Relaxed structures: Ti4GaC3

In Ti4GaC3, every Ga atom was replaced by Si, Cd or Pb. Each began in the structure of Ti4GaC3, and the atoms and the lattice relaxed within its symmetry.

Ti4SiC3 (P63/mmc), relaxed in PBEsol (VASP):
{"group": "P6_3/mmc", "cell": {"a": 3.048, "c": 22.479}, "sites": [["C", "2a", 0, 0, 0], ["C", "4f", "1/3", "2/3", 0.6116], ["Si", "2c", "1/3", "2/3", 0.25], ["Ti", "4e", 0, 0, 0.16], ["Ti", "4f", "1/3", "2/3", 0.0533]]}

Ti4CdC3 (P63/mmc), relaxed in PBEsol (VASP):
{"group": "P6_3/mmc", "cell": {"a": 3.069, "c": 24.04}, "sites": [["C", "2a", 0, 0, 0], ["C", "4f", "1/3", "2/3", 0.6049], ["Cd", "2c", "1/3", "2/3", 0.25], ["Ti", "4e", 0, 0, 0.148], ["Ti", "4f", "1/3", "2/3", 0.0493]]}

Ti4PbC3 (P63/mmc), relaxed in PBEsol (VASP):
{"group": "P6_3/mmc", "cell": {"a": 3.124, "c": 23.64}, "sites": [["C", "2a", 0, 0, 0], ["C", "4f", "1/3", "2/3", 0.6054], ["Pb", "2c", "1/3", "2/3", 0.25], ["Ti", "4e", 0, 0, 0.1484], ["Ti", "4f", "1/3", "2/3", 0.0494]]}

Ti4SiC3 (P63/mmc), held on the lattice of Ti4GaC3, relaxed in r2SCAN (VASP):
{"group": "P6_3/mmc", "cell": {"a": 3.083, "c": 23.194}, "sites": [["C", "2a", 0, 0, 0], ["C", "4f", "1/3", "2/3", 0.6114], ["Si", "2c", "1/3", "2/3", 0.25], ["Ti", "4e", 0, 0, 0.1591], ["Ti", "4f", "1/3", "2/3", 0.053]]}

Ti4SiC3 (P63/mmc), held on the lattice of Ti4GaC3, relaxed in PBEsol (VASP):
{"group": "P6_3/mmc", "cell": {"a": 3.059, "c": 23.021}, "sites": [["C", "2a", 0, 0, 0], ["C", "4f", "1/3", "2/3", 0.6109], ["Si", "2c", "1/3", "2/3", 0.25], ["Ti", "4e", 0, 0, 0.1588], ["Ti", "4f", "1/3", "2/3", 0.0529]]}
